Relaxed structures: Sc2InN3

Hydrostatic pressure was applied to Sc2InN3. The atoms and the lattice relaxed at each pressure.

Sc2InN3 (I4/mmm), relaxed in r2SCAN (VASP):
{"group": "I4/mmm", "cell": {"a": 3.223, "c": 13.752}, "sites": [["In", "2a", 0, 0, 0], ["N", "2b", 0, 0, 0.5], ["N", "4e", 0, 0, 0.171], ["Sc", "4e", 0, 0, 0.3322]]}

Sc2InN3 (I4/mmm), at 5 GPa, relaxed in r2SCAN (VASP):
{"group": "I4/mmm", "cell": {"a": 3.198, "c": 13.639}, "sites": [["In", "2a", 0, 0, 0], ["N", "2b", 0, 0, 0.5], ["N", "4e", 0, 0, 0.1709], ["Sc", "4e", 0, 0, 0.3323]]}

Sc2InN3 (I4/mmm), at 5 GPa, relaxed in PBEsol (Quantum ESPRESSO):
{"group": "I4/mmm", "cell": {"a": 3.171, "c": 13.551}, "sites": [["In", "2a", 0, 0, 0], ["N", "2b", 0, 0, 0.5], ["N", "4e", 0, 0, 0.1716], ["Sc", "4e", 0, 0, 0.3321]]}

Sc2InN3 (I4/mmm), at 10 GPa, relaxed in r2SCAN (VASP):
{"group": "I4/mmm", "cell": {"a": 3.176, "c": 13.539}, "sites": [["In", "2a", 0, 0, 0], ["N", "2b", 0, 0, 0.5], ["N", "4e", 0, 0, 0.1708], ["Sc", "4e", 0, 0, 0.3325]]}

Sc2InN3 (I4/mmm), at 10 GPa, relaxed in PBEsol (Quantum ESPRESSO):
{"group": "I4/mmm", "cell": {"a": 3.149, "c": 13.448}, "sites": [["In", "2a", 0, 0, 0], ["N", "2b", 0, 0, 0.5], ["N", "4e", 0, 0, 0.1715], ["Sc", "4e", 0, 0, 0.3323]]}

Sc2InN3 (I4/mmm), at 20 GPa, relaxed in r2SCAN (VASP):
{"group": "I4/mmm", "cell": {"a": 3.136, "c": 13.364}, "sites": [["In", "2a", 0, 0, 0], ["N", "2b", 0, 0, 0.5], ["N", "4e", 0, 0, 0.1708], ["Sc", "4e", 0, 0, 0.3327]]}

Sc2InN3 (I4/mmm), at 20 GPa, relaxed in PBEsol (Quantum ESPRESSO):
{"group": "I4/mmm", "cell": {"a": 3.11, "c": 13.272}, "sites": [["In", "2a", 0, 0, 0], ["N", "2b", 0, 0, 0.5], ["N", "4e", 0, 0, 0.1714], ["Sc", "4e", 0, 0, 0.3326]]}
